Relaxed structures: Sn2CGe

Biaxial strain was applied to Sn2CGe in the (0001) plane. Positive strain is tensile. Indices refer to the conventional cell of the ordered crystal (P63mc). The atoms and the rest of the lattice relaxed, so that the only stress is the imposed one.

Sn2CGe (P63mc), -1% biaxial strain in the (0001) plane, relaxed in PBEsol:
{"group": "P6_3mc", "cell": {"a": 3.859, "c": 13.322}, "sites": [["C", "2a", 0, 0, 0.0006], ["Ge", "2b", "1/3", "2/3", 0.2557], ["Sn", "2a", 0, 0, 0.1654], ["Sn", "2b", "1/3", "2/3", 0.4543]]}

Sn2CGe (P63mc), +1% biaxial strain in the (0001) plane, relaxed in PBEsol:
{"group": "P6_3mc", "cell": {"a": 3.937, "c": 13.184}, "sites": [["C", "2a", 0, 0, 0.0003], ["Ge", "2b", "1/3", "2/3", 0.2539], ["Sn", "2a", 0, 0, 0.1669], ["Sn", "2b", "1/3", "2/3", 0.4549]]}

Sn2CGe (P63mc), +2% biaxial strain in the (0001) plane, relaxed in PBEsol:
{"group": "P6_3mc", "cell": {"a": 3.976, "c": 13.123}, "sites": [["C", "2a", 0, 0, 0.0003], ["Ge", "2b", "1/3", "2/3", 0.253], ["Sn", "2a", 0, 0, 0.1677], ["Sn", "2b", "1/3", "2/3", 0.455]]}

Sn2CGe (P63mc), +2% biaxial strain in the (0001) plane, other dimensions held, relaxed in PBEsol:
{"group": "P6_3mc", "cell": {"a": 3.976, "c": 13.249}, "sites": [["C", "2a", 0, 0, 0.0007], ["Ge", "2b", "1/3", "2/3", 0.2532], ["Sn", "2a", 0, 0, 0.1672], ["Sn", "2b", "1/3", "2/3", 0.4549]]}
